Relaxed structures: MgCuP

In MgCuP, one Mg atom in 24 was replaced by Ga, In or Au. All runs used one cell of 72 atoms, in which the atoms and the lattice relaxed.

MgCuP (P63/mmc), relaxed in r2SCAN+SOC:
{"group": "P6_3/mmc", "cell": {"a": 3.9, "c": 7.048}, "sites": [["Cu", "2c", "1/3", "2/3", 0.25], ["Mg", "2a", 0, 0, 0], ["P", "2d", "1/3", "2/3", 0.75]]}

Ga substituting for Mg in MgCuP (P63/mmc), 1 in 24, relaxed in r2SCAN:
{"group": "R-3", "cell": {"a": 13.499, "c": 21.315}, "sites": [["Cu", "18f", 0.0002, 0.6647, 0.916], ["Cu", "18f", 0.0003, 0.8355, 0.0859], ["Cu", "18f", 0.0014, 0.833, 0.7479], ["Cu", "18f", 0.0016, 0.168, 0.5833], ["Ga", "3a", 0, 0, 0], ["Mg", "3b", 0, 0, 0.5], ["Mg", "6c", 0, 0, 0.1685], ["Mg", "6c", 0, 0, 0.3341], ["Mg", "9d", 0, 0.5, 0.5], ["Mg", "9e", 0, 0.5, 0], ["Mg", "18f", 0, 0.5028, 0.1658], ["Mg", "18f", 0.0046, 0.5028, 0.6668], ["P", "18f", 0.0003, 0.8302, 0.9111], ["P", "18f", 0.0006, 0.6689, 0.0803], ["P", "18f", 0.0012, 0.8346, 0.251], ["P", "18f", 0.0014, 0.1669, 0.4174]]}

Ga substituting for Mg in MgCuP (P63/mmc), 1 in 24, relaxed in PBEsol:
{"group": "R-3", "cell": {"a": 13.459, "c": 21.172}, "sites": [["Cu", "18f", 0.0002, 0.6651, 0.9161], ["Cu", "18f", 0.0004, 0.8352, 0.0857], ["Cu", "18f", 0.0011, 0.833, 0.7483], ["Cu", "18f", 0.0013, 0.1677, 0.5834], ["Ga", "3a", 0, 0, 0], ["Mg", "3b", 0, 0, 0.5], ["Mg", "6c", 0, 0, 0.1681], ["Mg", "6c", 0, 0, 0.3338], ["Mg", "9d", 0, 0.5, 0.5], ["Mg", "9e", 0, 0.5, 0], ["Mg", "18f", 0.0002, 0.5023, 0.166], ["Mg", "18f", 0.0045, 0.5026, 0.6668], ["P", "18f", 0.0003, 0.8309, 0.912], ["P", "18f", 0.0006, 0.6685, 0.081], ["P", "18f", 0.0009, 0.8344, 0.2509], ["P", "18f", 0.001, 0.1668, 0.4171]]}

Ga substituting for Mg in MgCuP (P63/mmc), 1 in 24, relaxed in r2SCAN+SOC:
{"group": "R-3", "cell": {"a": 13.498, "c": 21.318}, "sites": [["Cu", "18f", 0.0002, 0.6648, 0.916], ["Cu", "18f", 0.0003, 0.8355, 0.086], ["Cu", "18f", 0.0014, 0.833, 0.7479], ["Cu", "18f", 0.0016, 0.168, 0.5833], ["Ga", "3a", 0, 0, 0], ["Mg", "3b", 0, 0, 0.5], ["Mg", "6c", 0, 0, 0.1685], ["Mg", "6c", 0, 0, 0.3341], ["Mg", "9d", 0, 0.5, 0.5], ["Mg", "9e", 0, 0.5, 0], ["Mg", "18f", 0, 0.5027, 0.1658], ["Mg", "18f", 0.0046, 0.5029, 0.6669], ["P", "18f", 0.0003, 0.8303, 0.9111], ["P", "18f", 0.0006, 0.6689, 0.0802], ["P", "18f", 0.0011, 0.8346, 0.2511], ["P", "18f", 0.0013, 0.1669, 0.4175]]}

In substituting for Mg in MgCuP (P63/mmc), 1 in 24, relaxed in r2SCAN:
{"group": "R-3", "cell": {"a": 13.496, "c": 21.468}, "sites": [["Cu", "18f", 0.0003, 0.6644, 0.9164], ["Cu", "18f", 0.0005, 0.8353, 0.0891], ["Cu", "18f", 0.0015, 0.8326, 0.7469], ["Cu", "18f", 0.0021, 0.1683, 0.5834], ["In", "3a", 0, 0, 0], ["Mg", "3b", 0, 0, 0.5], ["Mg", "6c", 0, 0, 0.171], ["Mg", "6c", 0, 0, 0.3345], ["Mg", "9d", 0, 0.5, 0.5], ["Mg", "9e", 0, 0.5, 0], ["Mg", "18f", 0.0015, 0.5045, 0.1649], ["Mg", "18f", 0.0051, 0.5033, 0.6669], ["P", "18f", 0.0003, 0.8292, 0.9081], ["P", "18f", 0.0009, 0.6696, 0.079], ["P", "18f", 0.0012, 0.8347, 0.2516], ["P", "18f", 0.0017, 0.1671, 0.4178]]}

In substituting for Mg in MgCuP (P63/mmc), 1 in 24, relaxed in PBEsol:
{"group": "R-3", "cell": {"a": 13.457, "c": 21.317}, "sites": [["Cu", "18f", 0.0002, 0.6648, 0.917], ["Cu", "18f", 0.0006, 0.8351, 0.0891], ["Cu", "18f", 0.0013, 0.8327, 0.7473], ["Cu", "18f", 0.0016, 0.1679, 0.5834], ["In", "3a", 0, 0, 0], ["Mg", "3b", 0, 0, 0.5], ["Mg", "6c", 0, 0, 0.1706], ["Mg", "6c", 0, 0, 0.3343], ["Mg", "9d", 0, 0.5, 0.5], ["Mg", "9e", 0, 0.5, 0], ["Mg", "18f", 0.0016, 0.5037, 0.1651], ["Mg", "18f", 0.0057, 0.5034, 0.6669], ["P", "18f", 0.0004, 0.8298, 0.9088], ["P", "18f", 0.0009, 0.6692, 0.0795], ["P", "18f", 0.001, 0.8345, 0.2514], ["P", "18f", 0.0013, 0.1669, 0.4174]]}

In substituting for Mg in MgCuP (P63/mmc), 1 in 24, relaxed in r2SCAN+SOC:
{"group": "R-3", "cell": {"a": 13.493, "c": 21.478}, "sites": [["Cu", "18f", 0.0003, 0.6645, 0.9165], ["Cu", "18f", 0.0007, 0.8354, 0.0892], ["Cu", "18f", 0.0017, 0.8328, 0.7467], ["Cu", "18f", 0.0019, 0.1682, 0.5833], ["In", "3a", 0, 0, 0], ["Mg", "3b", 0, 0, 0.5], ["Mg", "6c", 0, 0, 0.1711], ["Mg", "6c", 0, 0, 0.3346], ["Mg", "9d", 0, 0.5, 0.5], ["Mg", "9e", 0, 0.5, 0], ["Mg", "18f", 0.0014, 0.5045, 0.1649], ["Mg", "18f", 0.0052, 0.5034, 0.6669], ["P", "18f", 0.0005, 0.8293, 0.9079], ["P", "18f", 0.0009, 0.6696, 0.0788], ["P", "18f", 0.0014, 0.8348, 0.2517], ["P", "18f", 0.0016, 0.167, 0.4179]]}

Au substituting for Mg in MgCuP (P63/mmc), 1 in 24, relaxed in r2SCAN:
{"group": "R-3", "cell": {"a": 13.495, "c": 21.229}, "sites": [["Au", "3a", 0, 0, 0], ["Cu", "18f", 0.0001, 0.8375, 0.0764], ["Cu", "18f", 0.0001, 0.3349, 0.084], ["Cu", "18f", 0.0004, 0.1676, 0.5835], ["Cu", "18f", 0.001, 0.8329, 0.7531], ["Mg", "3b", 0, 0, 0.5], ["Mg", "6c", 0, 0, 0.1647], ["Mg", "6c", 0, 0, 0.3325], ["Mg", "9d", 0, 0.5, 0.5], ["Mg", "9e", 0, 0.5, 0], ["Mg", "18f", 0.0014, 0.5032, 0.8325], ["Mg", "18f", 0.0032, 0.5018, 0.3336], ["P", "18f", 0.0001, 0.8307, 0.9099], ["P", "18f", 0.0002, 0.6693, 0.0799], ["P", "18f", 0.0006, 0.1665, 0.4178], ["P", "18f", 0.0011, 0.8343, 0.2512]]}

Au substituting for Mg in MgCuP (P63/mmc), 1 in 24, relaxed in PBEsol:
{"group": "R-3", "cell": {"a": 13.458, "c": 21.053}, "sites": [["Au", "3a", 0, 0, 0], ["Cu", "18f", 0, 0.3346, 0.0834], ["Cu", "18f", 0.0001, 0.1673, 0.5836], ["Cu", "18f", 0.0001, 0.837, 0.0753], ["Cu", "18f", 0.0007, 0.8329, 0.7548], ["Mg", "3b", 0, 0, 0.5], ["Mg", "6c", 0, 0, 0.1638], ["Mg", "6c", 0, 0, 0.3321], ["Mg", "9d", 0, 0.5, 0.5], ["Mg", "9e", 0, 0.5, 0], ["Mg", "18f", 0.001, 0.5036, 0.8323], ["Mg", "18f", 0.0041, 0.5026, 0.3337], ["P", "18f", 0.0001, 0.669, 0.08], ["P", "18f", 0.0001, 0.8313, 0.9108], ["P", "18f", 0.0004, 0.1664, 0.4178], ["P", "18f", 0.0008, 0.8342, 0.2509]]}

Au substituting for Mg in MgCuP (P63/mmc), 1 in 24, relaxed in r2SCAN+SOC:
{"group": "R-3", "cell": {"a": 13.494, "c": 21.222}, "sites": [["Au", "3a", 0, 0, 0], ["Cu", "18f", 0, 0.8376, 0.0759], ["Cu", "18f", 0.0001, 0.3349, 0.084], ["Cu", "18f", 0.0003, 0.1676, 0.5835], ["Cu", "18f", 0.0009, 0.8329, 0.7533], ["Mg", "3b", 0, 0, 0.5], ["Mg", "6c", 0, 0, 0.1645], ["Mg", "6c", 0, 0, 0.3324], ["Mg", "9d", 0, 0.5, 0.5], ["Mg", "9e", 0, 0.5, 0], ["Mg", "18f", 0.0015, 0.5035, 0.8324], ["Mg", "18f", 0.0036, 0.502, 0.3336], ["P", "18f", 0.0001, 0.8308, 0.9099], ["P", "18f", 0.0002, 0.6694, 0.08], ["P", "18f", 0.0006, 0.1665, 0.4178], ["P", "18f", 0.001, 0.8343, 0.2512]]}
